Relaxed structures: NiSn2

In NiSn2, a fraction x of the Sn atoms was replaced by In. Every composition used one cell of 12 atoms with 8 of these sites, and the atoms and the lattice relaxed.

NiSn2 (Fm-3m), relaxed in SCAN (VASP):
{"group": "Fm-3m", "cell": {"a": 6.199}, "sites": [["Ni", "4a", 0, 0, 0], ["Sn", "8c", 0.25, 0.25, 0.25]]}

Ni4InSn7 (P-43m), relaxed in PBEsol (our DFT code):
{"group": "P-43m", "cell": {"a": 6.183}, "sites": [["In", "1a", 0, 0, 0], ["Ni", "4e", 0.2522, 0.2522, 0.7478], ["Sn", "1b", 0.5, 0.5, 0.5], ["Sn", "3c", 0, 0.5, 0.5], ["Sn", "3d", 0, 0, 0.5]]}

Ni4InSn7 (P-43m), relaxed in SCAN (VASP):
{"group": "P-43m", "cell": {"a": 6.174}, "sites": [["In", "1a", 0, 0, 0], ["Ni", "4e", 0.2519, 0.2519, 0.7481], ["Sn", "1b", 0.5, 0.5, 0.5], ["Sn", "3c", 0, 0.5, 0.5], ["Sn", "3d", 0, 0, 0.5]]}

Ni4InSn7 (P-43m), relaxed in HSE06 (our DFT code):
{"group": "P-43m", "cell": {"a": 6.2}, "sites": [["In", "1a", 0, 0, 0], ["Ni", "4e", 0.2525, 0.2525, 0.7475], ["Sn", "1b", 0.5, 0.5, 0.5], ["Sn", "3c", 0, 0.5, 0.5], ["Sn", "3d", 0, 0, 0.5]]}

Ni4In5Sn3 (P-43m), relaxed in LDA (Quantum ESPRESSO):
{"group": "P-43m", "cell": {"a": 6.055}, "sites": [["In", "1a", 0, 0, 0], ["In", "1b", 0.5, 0.5, 0.5], ["In", "3d", 0, 0, 0.5], ["Ni", "4e", 0.253, 0.253, 0.253], ["Sn", "3c", 0, 0.5, 0.5]]}

Ni4In5Sn3 (P-43m), relaxed in OFR2 (VASP):
{"group": "P-43m", "cell": {"a": 6.135}, "sites": [["In", "1a", 0, 0, 0], ["In", "1b", 0.5, 0.5, 0.5], ["In", "3d", 0, 0, 0.5], ["Ni", "4e", 0.2535, 0.2535, 0.2535], ["Sn", "3c", 0, 0.5, 0.5]]}

Ni4In5Sn3 (P-43m), relaxed in SCAN (VASP):
{"group": "P-43m", "cell": {"a": 6.131}, "sites": [["In", "1a", 0, 0, 0], ["In", "1b", 0.5, 0.5, 0.5], ["In", "3d", 0, 0, 0.5], ["Ni", "4e", 0.2535, 0.2535, 0.2535], ["Sn", "3c", 0, 0.5, 0.5]]}

Ni4In7Sn (P-43m), relaxed in PBEsol (our DFT code):
{"group": "P-43m", "cell": {"a": 6.135}, "sites": [["In", "1b", 0.5, 0.5, 0.5], ["In", "3c", 0, 0.5, 0.5], ["In", "3d", 0, 0, 0.5], ["Ni", "4e", 0.2468, 0.2468, 0.2468], ["Sn", "1a", 0, 0, 0]]}

Ni4In7Sn (P-43m), relaxed in SCAN (VASP):
{"group": "P-43m", "cell": {"a": 6.133}, "sites": [["In", "1b", 0.5, 0.5, 0.5], ["In", "3c", 0, 0.5, 0.5], ["In", "3d", 0, 0, 0.5], ["Ni", "4e", 0.2468, 0.2468, 0.2468], ["Sn", "1a", 0, 0, 0]]}

Ni4In7Sn (P-43m), relaxed in HSE06 (our DFT code):
{"group": "P-43m", "cell": {"a": 6.171}, "sites": [["In", "1b", 0.5, 0.5, 0.5], ["In", "3c", 0, 0.5, 0.5], ["In", "3d", 0, 0, 0.5], ["Ni", "4e", 0.2462, 0.2462, 0.2462], ["Sn", "1a", 0, 0, 0]]}

NiIn2 (Fm-3m), relaxed in SCAN (VASP):
{"group": "Fm-3m", "cell": {"a": 6.131}, "sites": [["In", "8c", 0.25, 0.25, 0.25], ["Ni", "4a", 0, 0, 0]]}
